Relaxed structures: Sn3S5Se

A uniaxial stress strained Sn3S5Se along [0001]. Positive strain is tensile. The atoms and the rest of the lattice relaxed, so that the only stress is the imposed one.

Sn3S5Se (P3m1), -3% uniaxial strain along [0001], relaxed in PBE+D3(BJ) (GPAW):
{"group": "P3m1", "cell": {"a": 3.705, "c": 16.948}, "sites": [["S", "1b", "1/3", "2/3", 0.085], ["S", "1b", "1/3", "2/3", 0.7565], ["S", "1c", "2/3", "1/3", 0.2408], ["S", "1c", "2/3", "1/3", 0.5845], ["S", "1c", "2/3", "1/3", 0.9132], ["Se", "1b", "1/3", "2/3", 0.4228], ["Sn", "1a", 0, 0, 0.3272], ["Sn", "1a", 0, 0, 0.6707], ["Sn", "1a", 0, 0, 0.9992]]}

Sn3S5Se (P3m1), -1.5% uniaxial strain along [0001], relaxed in PBE+D3(BJ) (GPAW):
{"group": "P3m1", "cell": {"a": 3.698, "c": 17.21}, "sites": [["S", "1b", "1/3", "2/3", 0.0841], ["S", "1b", "1/3", "2/3", 0.7554], ["S", "1c", "2/3", "1/3", 0.242], ["S", "1c", "2/3", "1/3", 0.5853], ["S", "1c", "2/3", "1/3", 0.9142], ["Se", "1b", "1/3", "2/3", 0.4218], ["Sn", "1a", 0, 0, 0.3274], ["Sn", "1a", 0, 0, 0.6705], ["Sn", "1a", 0, 0, 0.9992]]}

Sn3S5Se (P3m1), +1.5% uniaxial strain along [0001], relaxed in PBE+D3(BJ) (GPAW):
{"group": "P3m1", "cell": {"a": 3.688, "c": 17.735}, "sites": [["S", "1b", "1/3", "2/3", 0.0821], ["S", "1b", "1/3", "2/3", 0.753], ["S", "1c", "2/3", "1/3", 0.2444], ["S", "1c", "2/3", "1/3", 0.5871], ["S", "1c", "2/3", "1/3", 0.9162], ["Se", "1b", "1/3", "2/3", 0.4199], ["Sn", "1a", 0, 0, 0.3278], ["Sn", "1a", 0, 0, 0.6702], ["Sn", "1a", 0, 0, 0.9992]]}

Sn3S5Se (P3m1), +3% uniaxial strain along [0001], relaxed in PBE+D3(BJ) (GPAW):
{"group": "P3m1", "cell": {"a": 3.684, "c": 17.997}, "sites": [["S", "1b", "1/3", "2/3", 0.0811], ["S", "1b", "1/3", "2/3", 0.7519], ["S", "1c", "2/3", "1/3", 0.2456], ["S", "1c", "2/3", "1/3", 0.588], ["S", "1c", "2/3", "1/3", 0.9173], ["Se", "1b", "1/3", "2/3", 0.4189], ["Sn", "1a", 0, 0, 0.3279], ["Sn", "1a", 0, 0, 0.6701], ["Sn", "1a", 0, 0, 0.9993]]}

Sn3S5Se (P3m1), +3% uniaxial strain along [0001], relaxed in r2SCAN+D3(BJ) (VASP):
{"group": "P3m1", "cell": {"a": 3.676, "c": 18.539}, "sites": [["S", "1b", "1/3", "2/3", 0.0778], ["S", "1b", "1/3", "2/3", 0.7486], ["S", "1c", "2/3", "1/3", 0.249], ["S", "1c", "2/3", "1/3", 0.5913], ["S", "1c", "2/3", "1/3", 0.9206], ["Se", "1b", "1/3", "2/3", 0.4153], ["Sn", "1a", 0, 0, 0.3281], ["Sn", "1a", 0, 0, 0.6701], ["Sn", "1a", 0, 0, 0.9993]]}

Sn3S5Se (P3m1), +3% uniaxial strain along [0001], other dimensions held, relaxed in PBE+D3(BJ) (GPAW):
{"group": "P3m1", "cell": {"a": 3.692, "c": 17.997}, "sites": [["S", "1b", "1/3", "2/3", 0.0811], ["S", "1b", "1/3", "2/3", 0.7517], ["S", "1c", "2/3", "1/3", 0.2456], ["S", "1c", "2/3", "1/3", 0.5881], ["S", "1c", "2/3", "1/3", 0.9176], ["Se", "1b", "1/3", "2/3", 0.4186], ["Sn", "1a", 0, 0, 0.3278], ["Sn", "1a", 0, 0, 0.6701], ["Sn", "1a", 0, 0, 0.9994]]}
